Cubic Mn3FeNi12 from first principles

This crystal was built from MnIr3 (Pm-3m) by replacing 25% of the Mn by Fe in an ordered pattern, then replacing Ir by Ni.

We optimised the atoms and lattice with plane-wave PBEsol in Quantum ESPRESSO, keeping the symmetry. For comparison we relaxed it with the machine-learned potential MACE-MPA-0.

Computing times, on virtual CPUs of a shared Intel Xeon server
Method | k-points | One run
PBEsol (Quantum ESPRESSO) | 6×6×6 | 3.2 min on 16 CPUs
MACE-MPA-0 | n/a | under 1 s on 1 CPU
PBEsol+DMFT (w2dynamics) | 8×8×8 | not given
One run is the wall time to compute the 16-atom cell from scratch, at fixed geometry with those k-points, plus any analysis of its bands, orbitals and charges, which differs between methods. DMFT's k-points and times are for primitive cells, which can have fewer atoms, and one run covers its bands and all the iterations of its loop.

The formation energy's elemental references include antiferromagnetic fcc Mn. The density of states is a broadened average over interpolated bands, and can be 20% or more from the value at the Fermi level itself. The spins were started parallel, and another order may lie lower.

Cubic, Im-3m (No. 229), with a = 7.007 Å
Fe 2a (0, 0, 0)
Mn 6b (0, 0, 1/2)
Ni 24h (0, 0.249, 0.249)

Property | Method and value
Formation energy (eV/atom) | PBEsol gives −0.094, MACE-MPA-0 gives −0.122
Spin moment per atom (μB) | PBEsol gives 1.21
Volume per atom (Å³) | PBEsol gives 10.75, MACE-MPA-0 gives 11.37
Bulk modulus (GPa) | MACE-MPA-0 gives 197
Density of states within 0.4 eV of E_F (states/eV per atom) | PBEsol gives 0.98

It has no band gap in PBEsol, and the states at the Fermi level are mainly Ni d. Dynamical mean-field theory (PBEsol+DMFT in w2dynamics; U = 6.6 eV and J = 0.82 eV on Fe d; U = 6 eV and J = 0.76 eV on Mn d; U = 8.5 eV and J = 0.93 eV on Ni d) describes the paramagnet at 600 K. Such results depend on U and J. The paramagnet is a bad metal, in which d electrons of Fe and Mn scatter too strongly to form quasiparticles, so it has no mass enhancement. It has unscreened d moments of up to 3.4 μB.

At 0 K, MACE-MPA-0 finds no imaginary vibration at the zone centre.